Crystal record: MgFeAs2O7 (C2)

The starting structure is Materials Project mp-2218028.

VASP relaxed the atoms and the lattice in PBE+U, with PBE PAW potentials (O, Mg, Fe_pv, As), a 520 eV cutoff, Gaussian smearing of 0.05 eV, U = 5.3 eV on Fe d and 4×4×5 k-points along the computed cell's own vectors. r2SCAN was run once at that geometry, with no U, from the same starting spins. The spins are collinear and spin–orbit coupling is left out, so no moment has an orbital part. An atom's moment is the part within a sphere round it, so the atoms' moments needn't add up to the cell's. In a test, such moments on V to Ni lay typically 0.2 to 0.4 μB from measured ordered moments. In a test, a search of spin orders like the one below ended with antiparallel spins for three in four known antiferromagnets, and with parallel ones for seven in eight ferromagnets.

Computing times, on virtual CPUs of a shared server
Method | k-points | Work | Runs | Total CPU time
PBE+U (VASP) | 4×4×5 | 1 cell of 11 atoms, relaxed | 18 | 5.3 h
r2SCAN (VASP) | 4×4×5 | 1 cell of 11 atoms, fixed geometry | 1 | 12 min
A total includes any relaxation, mostly from another method's geometry, and further runs for band edges, spin states, other properties or references, whose cells and meshes can differ.

The PBE+U formation energy is against the pure elements, each relaxed by the same method but with no U on Fe. It includes the fitted corrections of Wang et al. (2021) that the Materials Project uses: −0.687 eV for each O and −2.256 eV for each Fe. In a test on known compounds, such values lay typically 0.05 eV per atom from measured enthalpies, and over 0.18 in one case of ten. It doesn't show whether the crystal is stable against other compounds.

The crystal is monoclinic (C2). Its 11-atom cell in fractional coordinates:
a, b, c = 5.5, 5.5, 4.824 Å; α, β, γ = 97.82°, 97.82°, 104.93°
O 0.9368 0.859 0.7271
O 0.5949 0.8333 0.2146
O 0.9551 0.5439 0.2013
O 0.141 0.0632 0.2729
O 0.1667 0.4051 0.7854
O 0.4561 0.0449 0.7987
O 0.598 0.402 0.5
Mg 0.2263 0.7737 0
Fe 0.845 0.155 0
As 0.7768 0.6838 0.4026
As 0.3162 0.2232 0.5974

Spin moments in μB, in the same order of atoms:
PBE+U: 0.02 0.01 0.02 0.02 0.01 0.02 0.01 0.00 3.77 0.01 0.01
r2SCAN: 0.03 0.02 0.03 0.03 0.02 0.03 0.01 0.00 3.67 0.01 0.01

Net spin moment of the 11-atom cell: PBE+U gives 4.00 μB, r2SCAN gives 4.00 μB
Formation energy: PBE+U gives −1.995 eV/atom
Volume: PBE+U gives 12.49 Å³ per atom

In PBE+U the state given has parallel spins, and a gap at the computed k-points. Its spins started with sizes of 5 μB on Fe. The crystal was first relaxed from a start with parallel spins, and two other patterns of signs were then tried at that geometry. The first state is the one given. The nearest other had antiparallel spins that cancel, and lay within 1 meV per atom of Fe of it, above or below. So small a difference leaves the true order open. The relaxation kept the symmetry of the atoms and their starting spins. Any distortions of under 0.02 Å were then averaged out.